Relaxed structures: In2AlAs3

In In2AlAs3, every As atom was replaced by N, P or Sb. Each began in the structure of In2AlAs3, and the atoms and the lattice relaxed within its symmetry.

In2AlAs3 (I4/mmm), unstable to distortion according to a learned potential, relaxed in r2SCAN-L (VASP):
{"group": "I4/mmm", "cell": {"a": 3.94, "c": 16.779}, "sites": [["Al", "2b", 0, 0, 0.5], ["As", "2a", 0, 0, 0], ["As", "4e", 0, 0, 0.3428], ["In", "4e", 0, 0, 0.1674]]}

In2AlAs3 (I4/mmm), unstable to distortion according to a learned potential, relaxed in LDA (CP2K):
{"group": "I4/mmm", "cell": {"a": 3.886, "c": 16.519}, "sites": [["Al", "2b", 0, 0, 0.5], ["As", "2a", 0, 0, 0], ["As", "4e", 0, 0, 0.3422], ["In", "4e", 0, 0, 0.1685]]}

In2AlN3 (I4/mmm), unstable to distortion according to a learned potential, relaxed in r2SCAN (our DFT code):
{"group": "I4/mmm", "cell": {"a": 3.187, "c": 13.417}, "sites": [["Al", "2b", 0, 0, 0.5], ["In", "4e", 0, 0, 0.1628], ["N", "2a", 0, 0, 0], ["N", "4e", 0, 0, 0.3448]]}

In2AlN3 (I4/mmm), unstable to distortion according to a learned potential, relaxed in PBEsol (our DFT code):
{"group": "I4/mmm", "cell": {"a": 3.183, "c": 13.417}, "sites": [["Al", "2b", 0, 0, 0.5], ["In", "4e", 0, 0, 0.163], ["N", "2a", 0, 0, 0], ["N", "4e", 0, 0, 0.3447]]}

In2AlN3 (I4/mmm), unstable to distortion according to a learned potential, relaxed in r2SCAN-L (VASP):
{"group": "I4/mmm", "cell": {"a": 3.198, "c": 13.454}, "sites": [["Al", "2b", 0, 0, 0.5], ["In", "4e", 0, 0, 0.1625], ["N", "2a", 0, 0, 0], ["N", "4e", 0, 0, 0.3456]]}

In2AlN3 (I4/mmm), unstable to distortion according to a learned potential, relaxed in LDA (CP2K):
{"group": "I4/mmm", "cell": {"a": 3.17, "c": 13.349}, "sites": [["Al", "2b", 0, 0, 0.5], ["In", "4e", 0, 0, 0.1631], ["N", "2a", 0, 0, 0], ["N", "4e", 0, 0, 0.3452]]}

In2AlP3 (I4/mmm), unstable to distortion according to a learned potential, relaxed in r2SCAN (our DFT code):
{"group": "I4/mmm", "cell": {"a": 3.793, "c": 16.09}, "sites": [["Al", "2b", 0, 0, 0.5], ["In", "4e", 0, 0, 0.1665], ["P", "2a", 0, 0, 0], ["P", "4e", 0, 0, 0.3422]]}

In2AlP3 (I4/mmm), unstable to distortion according to a learned potential, relaxed in PBEsol (our DFT code):
{"group": "I4/mmm", "cell": {"a": 3.767, "c": 16.033}, "sites": [["Al", "2b", 0, 0, 0.5], ["In", "4e", 0, 0, 0.1673], ["P", "2a", 0, 0, 0], ["P", "4e", 0, 0, 0.3423]]}

In2AlP3 (I4/mmm), unstable to distortion according to a learned potential, relaxed in r2SCAN-L (VASP):
{"group": "I4/mmm", "cell": {"a": 3.796, "c": 16.098}, "sites": [["Al", "2b", 0, 0, 0.5], ["In", "4e", 0, 0, 0.1664], ["P", "2a", 0, 0, 0], ["P", "4e", 0, 0, 0.3427]]}

In2AlP3 (I4/mmm), unstable to distortion according to a learned potential, relaxed in LDA (CP2K):
{"group": "I4/mmm", "cell": {"a": 3.749, "c": 15.946}, "sites": [["Al", "2b", 0, 0, 0.5], ["In", "4e", 0, 0, 0.1674], ["P", "2a", 0, 0, 0], ["P", "4e", 0, 0, 0.3423]]}

In2AlSb3 (I4/mmm), unstable to distortion according to a learned potential, relaxed in r2SCAN (our DFT code):
{"group": "I4/mmm", "cell": {"a": 4.224, "c": 17.933}, "sites": [["Al", "2b", 0, 0, 0.5], ["In", "4e", 0, 0, 0.1692], ["Sb", "2a", 0, 0, 0], ["Sb", "4e", 0, 0, 0.341]]}

In2AlSb3 (I4/mmm), unstable to distortion according to a learned potential, relaxed in PBEsol (our DFT code):
{"group": "I4/mmm", "cell": {"a": 4.185, "c": 17.83}, "sites": [["Al", "2b", 0, 0, 0.5], ["In", "4e", 0, 0, 0.1702], ["Sb", "2a", 0, 0, 0], ["Sb", "4e", 0, 0, 0.3417]]}

In2AlSb3 (I4/mmm), unstable to distortion according to a learned potential, relaxed in r2SCAN-L (VASP):
{"group": "I4/mmm", "cell": {"a": 4.231, "c": 17.972}, "sites": [["Al", "2b", 0, 0, 0.5], ["In", "4e", 0, 0, 0.1696], ["Sb", "2a", 0, 0, 0], ["Sb", "4e", 0, 0, 0.3416]]}

In2AlSb3 (I4/mmm), unstable to distortion according to a learned potential, relaxed in LDA (CP2K):
{"group": "I4/mmm", "cell": {"a": 4.163, "c": 17.708}, "sites": [["Al", "2b", 0, 0, 0.5], ["In", "4e", 0, 0, 0.1699], ["Sb", "2a", 0, 0, 0], ["Sb", "4e", 0, 0, 0.3414]]}

In2AlP3 (I4/mmm), held on the lattice of In2AlAs3, relaxed in r2SCAN (our DFT code):
{"group": "I4/mmm", "cell": {"a": 3.927, "c": 16.717}, "sites": [["Al", "2b", 0, 0, 0.5], ["In", "4e", 0, 0, 0.1635], ["P", "2a", 0, 0, 0], ["P", "4e", 0, 0, 0.3441]]}

In2AlP3 (I4/mmm), held on the lattice of In2AlAs3, relaxed in PBEsol (our DFT code):
{"group": "I4/mmm", "cell": {"a": 3.905, "c": 16.644}, "sites": [["Al", "2b", 0, 0, 0.5], ["In", "4e", 0, 0, 0.1649], ["P", "2a", 0, 0, 0], ["P", "4e", 0, 0, 0.3436]]}

In2AlP3 (I4/mmm), held on the lattice of In2AlAs3, relaxed in r2SCAN-L (VASP):
{"group": "I4/mmm", "cell": {"a": 3.94, "c": 16.777}, "sites": [["Al", "2b", 0, 0, 0.5], ["In", "4e", 0, 0, 0.1628], ["P", "2a", 0, 0, 0], ["P", "4e", 0, 0, 0.3452]]}

In2AlP3 (I4/mmm), held on the lattice of In2AlAs3, relaxed in LDA (CP2K):
{"group": "I4/mmm", "cell": {"a": 3.886, "c": 16.518}, "sites": [["Al", "2b", 0, 0, 0.5], ["In", "4e", 0, 0, 0.1653], ["P", "2a", 0, 0, 0], ["P", "4e", 0, 0, 0.3432]]}
